Relaxed structures: In5Sb4Bi

In In5Sb4Bi, one In atom in 15 (site 1 of 5) was replaced by Cd or Pb. All runs used one cell of 30 atoms, in which the atoms and the lattice relaxed.

In5Sb4Bi (Cm), relaxed in LDA (SIESTA):
{"group": "Cm", "cell": {"a": 7.977, "b": 4.611, "c": 19.03, "beta": 98.04}, "sites": [["Bi", "2a", 0.1504, 0, 0.4512], ["In", "2a", 0.1005, 0.5, 0.802], ["In", "2a", 0.2013, 0, 0.604], ["In", "2a", 0.2982, 0.5, 0.3956], ["In", "2a", 0.3993, 0, 0.1976], ["In", "2a", 0.4999, 0.5, 0.9998], ["Sb", "2a", 0.0512, 0.5, 0.653], ["Sb", "2a", 0.2492, 0.5, 0.247], ["Sb", "2a", 0.3498, 0, 0.0488], ["Sb", "2a", 0.4502, 0.5, 0.8509]]}

Cd substituting for In (site 1 of 5) in In5Sb4Bi (Cm), 1 in 15, relaxed in PBEsol (VASP):
30
Lattice="-0.0435 0 -8.0387 -0.0218 6.9652 -4.0193 18.8573 0 2.782" pbc="T T T"
Cd -0.022 0 -8.032
In 0.014 4.641 -8.034
Bi 8.446 4.645 -7.998
In 11.35 4.648 -7.973
Sb 0.845 2.297 -6.716
In 3.65 2.339 -6.659
Sb 12.269 2.327 -6.641
In 15.107 2.307 -6.608
Sb 4.598 0 -5.349
In 7.41 0 -5.307
Sb 16.038 0 -5.288
In 7.417 4.646 -5.307
Sb 16.024 4.642 -5.283
Sb 4.605 4.655 -5.328
In 0.036 2.324 -4.015
Bi 8.468 2.321 -3.978
In 11.371 2.317 -3.954
Sb 0.861 0 -2.658
In 3.67 0 -2.662
Sb 0.866 4.668 -2.697
Sb 12.297 0 -2.616
In 15.139 0 -2.613
In 3.672 4.627 -2.639
Sb 12.29 4.639 -2.622
In 15.129 4.659 -2.589
Sb 4.626 2.31 -1.309
In 7.438 2.32 -1.288
Sb 16.045 2.324 -1.264
Bi 8.494 0 0.044
In 11.397 0 0.071

Cd substituting for In (site 1 of 5) in In5Sb4Bi (Cm), 1 in 15, relaxed in LDA (SIESTA):
30
Lattice="-0.0422 0 -7.9847 -0.0211 6.9208 -3.9923 18.7293 0 2.7609" pbc="T T T"
Cd -0.019 0 -7.98
In 0.013 4.612 -7.982
Bi 8.389 4.615 -7.942
In 11.272 4.618 -7.92
Sb 0.838 2.28 -6.675
In 3.627 2.322 -6.618
Sb 12.187 2.312 -6.596
In 15.006 2.292 -6.566
Sb 4.566 0 -5.314
In 7.362 0 -5.27
Sb 15.935 0 -5.255
Sb 4.574 4.624 -5.296
In 7.369 4.616 -5.269
Sb 15.915 4.612 -5.25
In 0.034 2.309 -3.99
Bi 8.41 2.305 -3.949
In 11.293 2.302 -3.928
Sb 0.86 4.641 -2.682
Sb 0.854 0 -2.64
In 3.647 0 -2.644
Sb 12.214 0 -2.599
In 15.037 0 -2.598
In 3.648 4.599 -2.625
Sb 12.208 4.609 -2.604
In 15.028 4.629 -2.574
Sb 4.595 2.297 -1.304
In 7.39 2.305 -1.277
Sb 15.936 2.309 -1.258
Bi 8.437 0 0.045
In 11.319 0 0.07

Pb substituting for In (site 1 of 5) in In5Sb4Bi (Cm), 1 in 15, relaxed in PBEsol (VASP):
30
Lattice="0.002 0 -8.1004 0.001 7.0107 -4.0502 18.9044 0 2.6955" pbc="T T T"
Bi 8.515 4.675 -8.1
In 11.415 4.673 -8.107
Sb 12.316 2.339 -6.754
In 15.14 2.351 -6.758
In 3.794 2.345 -6.747
Sb 0.955 2.433 -6.693
Sb 4.688 0 -5.414
In 7.519 0 -5.409
Sb 15.998 0 -5.402
Sb 4.684 4.681 -5.396
In 7.516 4.677 -5.399
Sb 16.045 4.675 -5.4
In 18.86 4.675 -5.404
In 11.414 2.338 -4.057
Bi 8.514 2.336 -4.049
Sb 0.961 0 -2.813
In 3.8 0 -2.715
Sb 12.313 0 -2.71
In 15.139 0 -2.689
In 3.793 4.665 -2.697
Sb 12.315 4.672 -2.703
In 15.139 4.66 -2.708
Sb 0.954 4.577 -2.642
In 18.859 2.336 -1.354
Sb 4.683 2.329 -1.346
In 7.515 2.334 -1.348
Sb 16.044 2.336 -1.35
Pb 0.036 0 -0.002
Bi 8.529 0 -0.004
In 11.424 0 -0.005

Pb substituting for In (site 1 of 5) in In5Sb4Bi (Cm), 1 in 15, relaxed in LDA (SIESTA):
30
Lattice="0.0003 0 -8.0509 0.0002 6.9656 -4.0255 18.7767 0 2.6828" pbc="T T T"
In 11.332 4.644 -8.056
Bi 8.453 4.645 -8.047
In 3.767 2.333 -6.705
Sb 12.228 2.325 -6.71
In 15.034 2.335 -6.714
Sb 0.951 2.426 -6.647
Sb 4.655 0 -5.383
In 7.467 0 -5.375
Sb 15.885 0 -5.366
In 7.466 4.647 -5.361
Sb 15.933 4.645 -5.364
In 18.729 4.645 -5.368
Sb 4.653 4.652 -5.361
Bi 8.453 2.32 -4.021
In 11.332 2.322 -4.03
Sb 0.96 0 -2.805
In 3.779 0 -2.7
Sb 12.227 0 -2.69
In 15.034 0 -2.672
In 3.767 4.633 -2.679
Sb 12.228 4.641 -2.685
In 15.034 4.63 -2.689
Sb 0.951 4.54 -2.622
Sb 4.653 2.314 -1.336
In 7.466 2.319 -1.336
Sb 15.933 2.321 -1.339
In 18.729 2.32 -1.342
Pb 0.041 0 -0.003
Bi 8.472 0 0
In 11.347 0 -0.002
